Relaxed structures: AlB2N3

In AlB2N3, every N atom was replaced by P, As or Sb. Each began in the structure of AlB2N3, and the atoms and the lattice relaxed within its symmetry.

AlB2P3 (P3m1), unstable to distortion according to a learned potential, relaxed in rVV10:
{"group": "P3m1", "cell": {"a": 3.259, "c": 21.419}, "sites": [["Al", "1a", 0, 0, 0.933], ["Al", "1b", "1/3", "2/3", 0.7855], ["B", "1a", 0, 0, 0.342], ["B", "1a", 0, 0, 0.7026], ["B", "1b", "1/3", "2/3", 0.1681], ["B", "1b", "1/3", "2/3", 0.5138], ["P", "1b", "1/3", "2/3", 0.0045], ["P", "1b", "1/3", "2/3", 0.3419], ["P", "1b", "1/3", "2/3", 0.6737], ["P", "1c", "2/3", "1/3", 0.1686], ["P", "1c", "2/3", "1/3", 0.5135], ["P", "1c", "2/3", "1/3", 0.8528]]}

AlB2Sb3 (P3m1), unstable to distortion according to a learned potential, relaxed in rVV10:
{"group": "P3m1", "cell": {"a": 3.739, "c": 20.556}, "sites": [["Al", "1a", 0, 0, 0.9611], ["Al", "1b", "1/3", "2/3", 0.7771], ["B", "1a", 0, 0, 0.3194], ["B", "1a", 0, 0, 0.7113], ["B", "1b", "1/3", "2/3", 0.1533], ["B", "1b", "1/3", "2/3", 0.4646], ["Sb", "1b", "1/3", "2/3", 0.0437], ["Sb", "1b", "1/3", "2/3", 0.3512], ["Sb", "1b", "1/3", "2/3", 0.6502], ["Sb", "1c", "2/3", "1/3", 0.1941], ["Sb", "1c", "2/3", "1/3", 0.503], ["Sb", "1c", "2/3", "1/3", 0.8711]]}
